La5V2O12 (C2/m)

The starting structure is a calculated one from the Alexandria database (agm003368580).

How was it computed?
Structure relaxed by r2SCAN in the program VASP. Also run on that structure: the hybrid HSE06 (Quantum ESPRESSO). Relaxed separately: PBEsol (Quantum ESPRESSO).

Computing times, on virtual CPUs of a shared Intel Xeon server
Method | k-points | One run
r2SCAN (VASP) | 4×4×3 | not given
r2SCAN (GPAW) | 4×4×3 | not given
PBEsol (Quantum ESPRESSO) | 4×4×3 | 7.3 min on 8 CPUs
mBEEF (VASP) | 4×4×3 | not given
HSE06 (Quantum ESPRESSO) | 2×2×2 | 27 min on 16 CPUs
One run is the wall time to compute the 19-atom cell from scratch, at fixed geometry with those k-points, plus any analysis of its bands, orbitals and charges, which differs between methods.

A machine-learned potential finds that this structure, once disturbed, distorts and gains at least 12 meV per atom. The spins were started parallel.

What does the calculation predict?
Property | Method and value
Band gap (eV) | r2SCAN gives 0.70, HSE06 gives 1.46, PBEsol gives 0.48
Formation energy (eV/atom) | r2SCAN gives −3.473, PBEsol gives −3.223
Spin moment per atom (μB) | r2SCAN gives 0.05, HSE06 gives 0.05, PBEsol gives 0.05
Volume per atom (Å³) | r2SCAN gives 14.83, PBEsol gives 14.54

In r2SCAN the valence edge is mainly V d; the conduction edge is mainly V d.

What is known of its stability?
In r2SCAN an antiparallel order lies 95 meV per V atom lower and has a gap of 1.00 eV.

Where are the atoms?
The crystal is monoclinic (C2/m). Its primitive cell in extended XYZ format, in Å:
19
Lattice="6.3786 -2.9742 -0.0002 6.3786 2.9742 -0.0002 -2.3365 0 7.4271" pbc="T T T"
O -1.555 0 4.998
O 11.975 0 2.429
O 4.818 0 4.926
O 5.603 0 2.501
O 6.964 -1.466 4.256
O 3.457 1.466 3.17
O 3.457 -1.466 3.17
O 6.964 1.466 4.256
O 8.176 -1.49 0.601
O 2.245 1.49 6.826
O 2.245 -1.49 6.826
O 8.176 1.49 0.601
V 5.21 -1.613 3.713
V 5.21 1.613 3.713
La 0 0 0
La 2.414 0 4.945
La 8.007 0 2.481
La 3.653 0 1.084
La 6.767 0 6.342